Crystal record: SrFePtP2 (I-4m2)

This crystal was modelled from BaMnRhP2 (I-4m2) by replacing Mn by Fe, then replacing Ba by Sr, then replacing Rh by Pt.

Method
r2SCAN: meta-GGA DFT (our DFT code), gave the structure
HSE06: hybrid DFT (our DFT code), relaxed for itself
PBEsol: plane-wave DFT (our DFT code), relaxed for itself
MACE-MPA-0: machine-learned potential, relaxed for itself

Computing times, on virtual CPUs of a shared AMD EPYC server
Method | k-points | One run
r2SCAN (our DFT code) | 9×9×9 | 43 s on 1 CPU
r2SCAN (VASP) | 9×9×9 | not given
PBEsol (our DFT code) | 9×9×9 | 30 s on 1 CPU
LAK (VASP) | 9×9×9 | not given
HSE06 (our DFT code) | 7×7×7 | 74 s on 2 CPUs
MACE-MPA-0 | n/a | under 1 s on 1 CPU
PBEsol+DMFT (w2dynamics) | 12×12×12 | not given
One run is the wall time to compute the 5-atom cell from scratch, at fixed geometry with those k-points, plus any analysis of its bands, orbitals and charges, which differs between methods. DMFT's k-points and times are for primitive cells, which can have fewer atoms, and one run covers its bands and all the iterations of its loop.

The properties listed below are for a state with no moment on Fe. The formation energy's elemental references include orthorhombic P. HSE06 tends to make a metal's bands too wide and its moments too large, so a GGA is often nearer to measurement. The density of states is a broadened average over interpolated bands, and can be 20% or more from the value at the Fermi level itself.

Structure
The crystal is tetragonal (I-4m2). Its primitive cell in fractional coordinates:
a, b, c = 3.848, 3.848, 6.619 Å; α, β, γ = 106.9°, 106.9°, 90°
P 0.6429 0.6429 0.2858
P 0.3571 0.3571 0.7142
Fe 0.75 0.25 0.5
Pt 0.25 0.75 0.5
Sr 0 0 0

Properties
Property | r2SCAN | HSE06 | PBEsol | MACE-MPA-0
Formation energy (eV/atom) | −0.733 | −0.559 | −0.807 | −0.770
Volume per atom (Å³) | 17.87 | 17.56 | 17.33 | 18.35
Bulk modulus (GPa) | n/a | 99 | 98 | 69
Density of states at E_F (states/eV per atom) | 0.49 | 0.35 | 0.59 | n/a
Shear modulus (GPa) | n/a | 57 | 45 | 29
Debye temperature from elasticity (K) | n/a | 350 | 312 | 252
Highest phonon at Γ (cm⁻¹) | 399 | 406 | 388 | 285

It has no band gap in r2SCAN. It has none in HSE06 either. Dynamical mean-field theory (PBEsol+DMFT in w2dynamics; U = 6.6 eV and J = 0.82 eV on Fe d; a static U of 2 eV on P p) describes the paramagnet at 600 K. Such results depend on U and J, and some true Mott insulators stay metals. The paramagnet is a Fermi liquid. It has a mass enhancement of 1.5 and no large unscreened d moment.

Stability
At 0 K, r2SCAN finds no imaginary vibration at the zone centre, though MACE-MPA-0 finds it unstable, with imaginary vibration in a supercell of 40 atoms (down to 27i cm⁻¹).